Sr2Mg2BiSb (I4mm)

Sr2Mg2BiSb was derived from CaMgSb (I4/mmm) by replacing Ca by Sr, then making a 1 + 1 superlattice of Sb and Bi (001) planes (on the ordered crystal's own axes).

VASP relaxed the cell in r2SCAN, with PBE PAW potentials (Mg, Sr_sv, Sb, Bi_d), a 450 eV cutoff, Gaussian smearing of 0.02 eV. A copy was also relaxed with PBEsol (VASP), the machine-learned potential PET-OMat-S and SOGGA (VASP).

Computing times, on virtual CPUs of a shared Intel Xeon server
Method | k-points | One run
r2SCAN (VASP) | 6×6×6 | not given
r2SCAN (GPAW) | 6×6×6 | 6.6 min on 8 CPUs
PBEsol (VASP) | 6×6×6 | not given
SOGGA (VASP) | 6×6×6 | not given
rSCAN (VASP) | 6×6×6 | not given
HSE06 (VASP) | 4×4×4 | not given
PET-OMat-S | n/a | under 1 s on 1 CPU
One run is the wall time to compute the 6-atom cell from scratch, at fixed geometry with those k-points, plus any analysis of its bands, orbitals and charges, which differs between methods. Semilocal runs correct the energies, forces and stresses of HSE06 (VASP) for a coarse k-mesh, and a single run's time leaves them out.

SOGGA is a GGA for solids, which keeps the gradient expansion to second order.

The crystal is tetragonal (I4mm). Its primitive cell in JSON:
{"lattice_angstrom": [[4.6494, 0.0, 0.0], [0.0, 4.6494, 0.0], [2.3247, 2.3247, 8.4663]], "species": ["Mg", "Mg", "Sr", "Sr", "Bi", "Sb"], "fractional": [[0.5013, 0.0013, 0.9973], [0.0013, 0.5013, 0.9973], [0.1662, 0.1662, 0.6677], [0.8324, 0.8324, 0.3352], [0.3735, 0.3735, 0.2531], [0.6253, 0.6253, 0.7494]]}

At 0 K, PET-OMat-S finds no imaginary vibration in a supercell of 24 atoms.

Property | r2SCAN | PBEsol | PET-OMat-S | SOGGA
Formation energy (eV/atom) | −0.803 | −0.705 | −0.651 | −0.686
Volume per atom (Å³) | 30.50 | 29.64 | 30.83 | 29.40
Bulk modulus (GPa) | n/a | n/a | 35 | n/a

It has no band gap in r2SCAN. It has none in HSE06 either.